Crystal record: YRu4As12 (Im-3)

This crystal was built from YRu4P12 (Im-3) by replacing P by As.

r2SCAN: meta-GGA DFT (VASP), gave the structure
PBEsol: plane-wave DFT (VASP), relaxed for itself
SevenNet-l3i5: machine-learned potential, relaxed for itself

Computing times, on virtual CPUs of a shared Intel Xeon server
Method | k-points | One run
r2SCAN (VASP) | 5×5×5 | not given
r2SCAN (GPAW) | 5×5×5 | 8.2 min on 8 CPUs
PBEsol (VASP) | 5×5×5 | not given
TPSS (VASP) | 5×5×5 | not given
SevenNet-l3i5 | n/a | under 1 s on 1 CPU
One run is the wall time to compute the 17-atom cell from scratch, at fixed geometry with those k-points, plus any analysis of its bands, orbitals and charges, which differs between methods.

The density of states is a broadened average over interpolated bands, and can be 20% or more from the value at the Fermi level itself.

The crystal is cubic, Im-3 (No. 204), with a = 8.521 Å. Its sites are As 24g (0, 0.349, 0.149); Y 2a (0, 0, 0); Ru 8c (1/4, 1/4, 1/4).

Formation energy (eV/atom): r2SCAN gives −0.499, PBEsol gives −0.450, SevenNet-l3i5 gives −0.440
Volume per atom (Å³): r2SCAN gives 18.20, PBEsol gives 17.93, SevenNet-l3i5 gives 18.65
Bulk modulus (GPa): SevenNet-l3i5 gives 113
Density of states within 0.4 eV of E_F (states/eV per atom): r2SCAN gives 0.39, PBEsol gives 0.37

It has no band gap in r2SCAN, and the states at the Fermi level are mainly Ru d and As p.

At 0 K, SevenNet-l3i5 finds no imaginary vibration at the zone centre.